Monoclinic MnFe3 from first principles

The starting structure is that of Fe (Fm-3m), with 1/4 of the Fe replaced by Mn in one ordered arrangement.

Structure relaxed by LDA in the program VASP. Relaxed separately: the machine-learned potential PET-OMat-S.

Computing times, on virtual CPUs of a shared server
Method | k-points | One run
LDA (VASP) | 16×16×9 | 2.2 min on 2 CPUs
PET-OMat-S | n/a | under 1 s on 1 CPU
One run is the wall time to compute the 4-atom cell from scratch, at fixed geometry with those k-points, plus any analysis of its bands, orbitals and charges, which differs between methods.

The density of states is a broadened average over interpolated bands, and can be 20% or more from the value at the Fermi level itself. The properties listed below are for a state with no moment on Fe or Mn. The formation energy's elemental references include antiferromagnetic fcc Mn. The Fermi velocity is from interpolated bands, which at times puts it 10 to 20% too low.

data_MnFe3
_symmetry_space_group_name_H-M 'C2/m'
_symmetry_Int_Tables_number 12
_cell_length_a 7.954
_cell_length_b 2.396
_cell_length_c 4.152
_cell_angle_alpha 90
_cell_angle_beta 100.04
_cell_angle_gamma 90
loop_
_atom_site_label
_atom_site_fract_x
_atom_site_fract_y
_atom_site_fract_z
Mn1 0 0 0
Fe1 0.2492 0 0.749
Fe2 0 0.5 0.5

Formation energy (eV/atom): LDA gives −0.088, PET-OMat-S gives 0.074
Volume per atom (Å³): LDA gives 9.74, PET-OMat-S gives 10.40
Bulk modulus (GPa): PET-OMat-S gives 94
Density of states at E_F (states/eV per atom): LDA gives 1.63
Mean Fermi velocity (10⁵ m/s): LDA gives 2.9

It has no band gap in LDA, and the states at the Fermi level are mainly Fe d and Mn d. The force field MEAM disagrees on the bulk modulus, giving 159 GPa.

At 0 K, PET-OMat-S finds no imaginary vibration in a supercell of 32 atoms.